Relaxed structures: Sn2Ge9Si

In Sn2Ge9Si, one Sn atom in 8 (site 1 of 2) was replaced by Al, Ga or Sb. All runs used one cell of 48 atoms, in which the atoms and the lattice relaxed.

Sn2Ge9Si (P3m1), relaxed in SG4 (VASP):
{"group": "P3m1", "cell": {"a": 4.101, "c": 19.999}, "sites": [["Ge", "1a", 0, 0, 0.3746], ["Ge", "1a", 0, 0, 0.4972], ["Ge", "1a", 0, 0, 0.8782], ["Ge", "1a", 0, 0, 0.9994], ["Ge", "1b", "1/3", "2/3", 0.1818], ["Ge", "1b", "1/3", "2/3", 0.5347], ["Ge", "1b", "1/3", "2/3", 0.6576], ["Ge", "1c", "2/3", "1/3", 0.3365], ["Ge", "1c", "2/3", "1/3", 0.6959], ["Si", "1c", "2/3", "1/3", 0.2168], ["Sn", "1b", "1/3", "2/3", 0.0497], ["Sn", "1c", "2/3", "1/3", 0.8277]]}

Sn2Ge9Si (P3m1), relaxed in HISS (our DFT code):
{"group": "P3m1", "cell": {"a": 4.074, "c": 20.019}, "sites": [["Ge", "1a", 0, 0, 0.1786], ["Ge", "1a", 0, 0, 0.5362], ["Ge", "1a", 0, 0, 0.6585], ["Ge", "1b", "1/3", "2/3", 0.3352], ["Ge", "1b", "1/3", "2/3", 0.6989], ["Ge", "1c", "2/3", "1/3", 0.375], ["Ge", "1c", "2/3", "1/3", 0.4972], ["Ge", "1c", "2/3", "1/3", 0.8781], ["Ge", "1c", "2/3", "1/3", 0.9993], ["Si", "1b", "1/3", "2/3", 0.2156], ["Sn", "1a", 0, 0, 0.0472], ["Sn", "1b", "1/3", "2/3", 0.8303]]}

Al substituting for Sn (site 1 of 2) in Sn2Ge9Si (P3m1), 1 in 8, spin-polarized, relaxed in r2SCAN (our DFT code):
{"group": "P3m1", "cell": {"a": 8.175, "c": 20.117}, "sites": [["Al", "1a", 0, 0, 0.0507], ["Ge", "1a", 0, 0, 0.175], ["Ge", "1a", 0, 0, 0.5357], ["Ge", "1a", 0, 0, 0.6578], ["Ge", "1b", "1/3", "2/3", 0.0001], ["Ge", "1b", "1/3", "2/3", 0.3742], ["Ge", "1b", "1/3", "2/3", 0.4965], ["Ge", "1b", "1/3", "2/3", 0.8797], ["Ge", "1c", "2/3", "1/3", 0.3352], ["Ge", "1c", "2/3", "1/3", 0.698], ["Ge", "3d", 0.0008, 0.5004, 0.1797], ["Ge", "3d", 0.1666, 0.3333, 0.3348], ["Ge", "3d", 0.1667, 0.3333, 0.6972], ["Ge", "3d", 0.315, 0.1575, 0.0012], ["Ge", "3d", 0.3331, 0.1665, 0.8811], ["Ge", "3d", 0.3331, 0.1665, 0.3743], ["Ge", "3d", 0.3333, 0.1667, 0.4964], ["Ge", "3d", 0.5001, 0.0002, 0.5358], ["Ge", "3d", 0.5002, 0.0003, 0.658], ["Si", "1c", "2/3", "1/3", 0.2159], ["Si", "3d", 0.1651, 0.3302, 0.2155], ["Sn", "1c", "2/3", "1/3", 0.8298], ["Sn", "3d", 0.1661, 0.3322, 0.8286], ["Sn", "3d", 0.5028, 0.0057, 0.0479]]}

Al substituting for Sn (site 1 of 2) in Sn2Ge9Si (P3m1), 1 in 8, spin-polarized, relaxed in PBEsol (our DFT code):
{"group": "P3m1", "cell": {"a": 8.184, "c": 20.069}, "sites": [["Al", "1a", 0, 0, 0.0521], ["Ge", "1a", 0, 0, 0.1764], ["Ge", "1a", 0, 0, 0.535], ["Ge", "1a", 0, 0, 0.6576], ["Ge", "1b", "1/3", "2/3", 0.0005], ["Ge", "1b", "1/3", "2/3", 0.3742], ["Ge", "1b", "1/3", "2/3", 0.4969], ["Ge", "1b", "1/3", "2/3", 0.8798], ["Ge", "1c", "2/3", "1/3", 0.3356], ["Ge", "1c", "2/3", "1/3", 0.6971], ["Ge", "3d", 0.0007, 0.5004, 0.1805], ["Ge", "3d", 0.1667, 0.3334, 0.6963], ["Ge", "3d", 0.1667, 0.3334, 0.3353], ["Ge", "3d", 0.3141, 0.1571, 0.0012], ["Ge", "3d", 0.3331, 0.1666, 0.881], ["Ge", "3d", 0.3331, 0.1666, 0.3741], ["Ge", "3d", 0.3333, 0.1666, 0.4967], ["Ge", "3d", 0.5001, 0.0002, 0.5351], ["Ge", "3d", 0.5001, 0.0003, 0.6578], ["Si", "1c", "2/3", "1/3", 0.2159], ["Si", "3d", 0.1652, 0.3304, 0.2156], ["Sn", "1c", "2/3", "1/3", 0.8289], ["Sn", "3d", 0.1661, 0.3323, 0.8278], ["Sn", "3d", 0.5031, 0.0063, 0.0485]]}

Ga substituting for Sn (site 1 of 2) in Sn2Ge9Si (P3m1), 1 in 8, spin-polarized, relaxed in r2SCAN (our DFT code):
{"group": "P3m1", "cell": {"a": 8.173, "c": 20.097}, "sites": [["Ga", "1a", 0, 0, 0.0508], ["Ge", "1a", 0, 0, 0.1739], ["Ge", "1a", 0, 0, 0.5356], ["Ge", "1a", 0, 0, 0.6577], ["Ge", "1b", "1/3", "2/3", 0.3738], ["Ge", "1b", "1/3", "2/3", 0.4964], ["Ge", "1b", "1/3", "2/3", 0.8793], ["Ge", "1b", "1/3", "2/3", 0.9997], ["Ge", "1c", "2/3", "1/3", 0.3351], ["Ge", "1c", "2/3", "1/3", 0.6985], ["Ge", "3d", 0.0009, 0.5004, 0.1796], ["Ge", "3d", 0.1665, 0.3329, 0.3345], ["Ge", "3d", 0.1666, 0.3332, 0.6972], ["Ge", "3d", 0.3133, 0.1567, 0.0019], ["Ge", "3d", 0.3322, 0.1661, 0.8816], ["Ge", "3d", 0.3331, 0.1666, 0.3742], ["Ge", "3d", 0.3334, 0.1667, 0.4964], ["Ge", "3d", 0.5001, 0.0002, 0.5358], ["Ge", "3d", 0.5002, 0.0005, 0.6581], ["Si", "1c", "2/3", "1/3", 0.2158], ["Si", "3d", 0.165, 0.33, 0.215], ["Sn", "1c", "2/3", "1/3", 0.8307], ["Sn", "3d", 0.1659, 0.3319, 0.8287], ["Sn", "3d", 0.5025, 0.005, 0.0479]]}

Ga substituting for Sn (site 1 of 2) in Sn2Ge9Si (P3m1), 1 in 8, spin-polarized, relaxed in PBEsol (our DFT code):
{"group": "P3m1", "cell": {"a": 8.182, "c": 20.043}, "sites": [["Ga", "1a", 0, 0, 0.0519], ["Ge", "1a", 0, 0, 0.1749], ["Ge", "1a", 0, 0, 0.5349], ["Ge", "1a", 0, 0, 0.6576], ["Ge", "1b", "1/3", "2/3", 0.0001], ["Ge", "1b", "1/3", "2/3", 0.3737], ["Ge", "1b", "1/3", "2/3", 0.4968], ["Ge", "1b", "1/3", "2/3", 0.8793], ["Ge", "1c", "2/3", "1/3", 0.3355], ["Ge", "1c", "2/3", "1/3", 0.6977], ["Ge", "3d", 0.0009, 0.5004, 0.1804], ["Ge", "3d", 0.1665, 0.333, 0.335], ["Ge", "3d", 0.1666, 0.3333, 0.6963], ["Ge", "3d", 0.3124, 0.1562, 0.0021], ["Ge", "3d", 0.3322, 0.1661, 0.8815], ["Ge", "3d", 0.3332, 0.1666, 0.374], ["Ge", "3d", 0.3333, 0.1667, 0.4967], ["Ge", "3d", 0.5001, 0.0002, 0.5351], ["Ge", "3d", 0.5002, 0.0005, 0.658], ["Si", "1c", "2/3", "1/3", 0.2157], ["Si", "3d", 0.1651, 0.3301, 0.2151], ["Sn", "1c", "2/3", "1/3", 0.83], ["Sn", "3d", 0.1659, 0.3319, 0.8279], ["Sn", "3d", 0.5028, 0.0056, 0.0484]]}

Sb substituting for Sn (site 1 of 2) in Sn2Ge9Si (P3m1), 1 in 8, relaxed in r2SCAN (our DFT code):
{"group": "P3m1", "cell": {"a": 8.256, "c": 20.103}, "sites": [["Ge", "1a", 0, 0, 0.1834], ["Ge", "1a", 0, 0, 0.535], ["Ge", "1a", 0, 0, 0.6576], ["Ge", "1b", "1/3", "2/3", 0.3746], ["Ge", "1b", "1/3", "2/3", 0.4975], ["Ge", "1b", "1/3", "2/3", 0.8766], ["Ge", "1b", "1/3", "2/3", 0.9978], ["Ge", "1c", "2/3", "1/3", 0.3371], ["Ge", "1c", "2/3", "1/3", 0.6966], ["Ge", "3d", 0, 0.5, 0.6578], ["Ge", "3d", 0.1662, 0.3323, 0.3369], ["Ge", "3d", 0.1666, 0.3333, 0.6956], ["Ge", "3d", 0.3312, 0.1656, 0.8767], ["Ge", "3d", 0.3333, 0.1666, 0.4977], ["Ge", "3d", 0.3334, 0.1667, 0.3753], ["Ge", "3d", 0.3401, 0.17, 0.9982], ["Ge", "3d", 0.5001, 0.0001, 0.5351], ["Ge", "3d", 0.5003, 0.0006, 0.1817], ["Sb", "1a", 0, 0, 0.0483], ["Si", "1c", "2/3", "1/3", 0.2175], ["Si", "3d", 0.1677, 0.3355, 0.2171], ["Sn", "1c", "2/3", "1/3", 0.8293], ["Sn", "3d", 0.0045, 0.5022, 0.05], ["Sn", "3d", 0.1671, 0.3343, 0.8274]]}

Sb substituting for Sn (site 1 of 2) in Sn2Ge9Si (P3m1), 1 in 8, relaxed in PBEsol (our DFT code):
{"group": "P3m1", "cell": {"a": 8.24, "c": 20.121}, "sites": [["Ge", "1a", 0, 0, 0.1838], ["Ge", "1a", 0, 0, 0.5346], ["Ge", "1a", 0, 0, 0.6571], ["Ge", "1b", "1/3", "2/3", 0.3743], ["Ge", "1b", "1/3", "2/3", 0.4972], ["Ge", "1b", "1/3", "2/3", 0.8767], ["Ge", "1b", "1/3", "2/3", 0.9976], ["Ge", "1c", "2/3", "1/3", 0.3372], ["Ge", "1c", "2/3", "1/3", 0.6961], ["Ge", "3d", 0.1661, 0.3321, 0.3371], ["Ge", "3d", 0.1665, 0.3331, 0.695], ["Ge", "3d", 0.3312, 0.1656, 0.8771], ["Ge", "3d", 0.3333, 0.1667, 0.4975], ["Ge", "3d", 0.3335, 0.1668, 0.3751], ["Ge", "3d", 0.3401, 0.1701, 0.9985], ["Ge", "3d", 0.5, 0.0001, 0.5348], ["Ge", "3d", 0.5001, 0.0002, 0.6575], ["Ge", "3d", 0.5003, 0.0006, 0.1825], ["Sb", "1a", 0, 0, 0.0492], ["Si", "1c", "2/3", "1/3", 0.2177], ["Si", "3d", 0.1676, 0.3351, 0.2173], ["Sn", "1c", "2/3", "1/3", 0.8285], ["Sn", "3d", 0.0049, 0.5024, 0.051], ["Sn", "3d", 0.167, 0.3339, 0.8264]]}

Sb substituting for Sn (site 1 of 2) in Sn2Ge9Si (P3m1), 1 in 8, relaxed in SG4 (VASP):
{"group": "P3m1", "cell": {"a": 8.214, "c": 20.062}, "sites": [["Ge", "1a", 0, 0, 0.1842], ["Ge", "1a", 0, 0, 0.5344], ["Ge", "1a", 0, 0, 0.6569], ["Ge", "1b", "1/3", "2/3", 0.3742], ["Ge", "1b", "1/3", "2/3", 0.4971], ["Ge", "1b", "1/3", "2/3", 0.8765], ["Ge", "1b", "1/3", "2/3", 0.9974], ["Ge", "1c", "2/3", "1/3", 0.3373], ["Ge", "1c", "2/3", "1/3", 0.6958], ["Ge", "3d", 0.166, 0.3321, 0.3371], ["Ge", "3d", 0.1665, 0.333, 0.6946], ["Ge", "3d", 0.3312, 0.1656, 0.8773], ["Ge", "3d", 0.3333, "1/6", 0.4975], ["Ge", "3d", 0.3335, 0.1668, 0.3751], ["Ge", "3d", 0.3404, 0.1702, 0.9986], ["Ge", "3d", 0.5, 0, 0.5346], ["Ge", "3d", 0.5001, 0.0002, 0.6573], ["Ge", "3d", 0.5003, 0.0006, 0.183], ["Sb", "1a", 0, 0, 0.0496], ["Si", "1c", "2/3", "1/3", 0.2178], ["Si", "3d", 0.1675, 0.335, 0.2175], ["Sn", "1c", "2/3", "1/3", 0.8283], ["Sn", "3d", 0.0052, 0.5026, 0.0515], ["Sn", "3d", 0.1669, 0.3337, 0.8261]]}

Sb substituting for Sn (site 1 of 2) in Sn2Ge9Si (P3m1), 1 in 8, relaxed in HSE06 (our DFT code):
{"group": "P3m1", "cell": {"a": 8.244, "c": 20.184}, "sites": [["Ge", "1a", 0, 0, 0.1825], ["Ge", "1a", 0, 0, 0.5359], ["Ge", "1a", 0, 0, 0.6583], ["Ge", "1b", "1/3", "2/3", 0.3745], ["Ge", "1b", "1/3", "2/3", 0.4972], ["Ge", "1b", "1/3", "2/3", 0.8767], ["Ge", "1b", "1/3", "2/3", 0.9978], ["Ge", "1c", "2/3", "1/3", 0.3362], ["Ge", "1c", "2/3", "1/3", 0.698], ["Ge", "3d", 0.1663, 0.3326, 0.336], ["Ge", "3d", 0.1666, 0.3332, 0.6966], ["Ge", "3d", 0.3307, 0.1654, 0.8768], ["Ge", "3d", 0.3334, 0.1667, 0.4972], ["Ge", "3d", 0.3335, 0.1667, 0.3748], ["Ge", "3d", 0.339, 0.1695, 0.9983], ["Ge", "3d", 0.5001, 0.0001, 0.536], ["Ge", "3d", 0.5003, 0.0005, 0.6586], ["Ge", "3d", 0.5003, 0.0006, 0.181], ["Sb", "1a", 0, 0, 0.0481], ["Si", "1c", "2/3", "1/3", 0.2169], ["Si", "3d", 0.1677, 0.3355, 0.2164], ["Sn", "1c", "2/3", "1/3", 0.83], ["Sn", "3d", 0.0046, 0.5023, 0.0498], ["Sn", "3d", 0.1671, 0.3342, 0.8279]]}
